Relaxed structures: In5P3As2

A uniaxial stress strained In5P3As2 along [0001]. Positive strain is tensile. Indices refer to the conventional cell of the ordered crystal (R3m). On the cubic axes of the simpler crystal in which P and As aren't told apart, [0001] is of the type <111>. The atoms and the rest of the lattice relaxed, so that the only stress is the imposed one.

In5P3As2 (R3m), +0.5% uniaxial strain along [0001], relaxed in PBEsol (VASP):
{"group": "R3m", "cell": {"a": 4.212, "c": 51.908}, "sites": [["As", "3a", 0, 0, 0.3491], ["As", "3a", 0, 0, 0.7514], ["In", "3a", 0, 0, 0.2007], ["In", "3a", 0, 0, 0.3999], ["In", "3a", 0, 0, 0.5992], ["In", "3a", 0, 0, 0.8022], ["In", "3a", 0, 0, 0.9976], ["P", "3a", 0, 0, 0.1514], ["P", "3a", 0, 0, 0.55], ["P", "3a", 0, 0, 0.9485]]}

In5P3As2 (R3m), +1% uniaxial strain along [0001], relaxed in PBEsol (VASP):
{"group": "R3m", "cell": {"a": 4.207, "c": 52.166}, "sites": [["As", "3a", 0, 0, 0.2486], ["As", "3a", 0, 0, 0.6508], ["In", "3a", 0, 0, 0.0024], ["In", "3a", 0, 0, 0.1979], ["In", "3a", 0, 0, 0.4009], ["In", "3a", 0, 0, 0.6002], ["In", "3a", 0, 0, 0.7994], ["P", "3a", 0, 0, 0.0515], ["P", "3a", 0, 0, 0.45], ["P", "3a", 0, 0, 0.8485]]}

In5P3As2 (R3m), +1.5% uniaxial strain along [0001], relaxed in PBEsol (VASP):
{"group": "R3m", "cell": {"a": 4.202, "c": 52.424}, "sites": [["As", "3a", 0, 0, 0.3493], ["As", "3a", 0, 0, 0.7515], ["In", "3a", 0, 0, 0.2006], ["In", "3a", 0, 0, 0.3998], ["In", "3a", 0, 0, 0.5991], ["In", "3a", 0, 0, 0.8021], ["In", "3a", 0, 0, 0.9975], ["P", "3a", 0, 0, 0.1516], ["P", "3a", 0, 0, 0.5501], ["P", "3a", 0, 0, 0.9486]]}

In5P3As2 (R3m), +1.5% uniaxial strain along [0001], other dimensions held, relaxed in PBEsol (VASP):
{"group": "R3m", "cell": {"a": 4.216, "c": 52.424}, "sites": [["As", "3a", 0, 0, 0.3492], ["As", "3a", 0, 0, 0.7514], ["In", "3a", 0, 0, 0.2006], ["In", "3a", 0, 0, 0.3998], ["In", "3a", 0, 0, 0.5991], ["In", "3a", 0, 0, 0.8021], ["In", "3a", 0, 0, 0.9975], ["P", "3a", 0, 0, 0.1515], ["P", "3a", 0, 0, 0.5501], ["P", "3a", 0, 0, 0.9486]]}
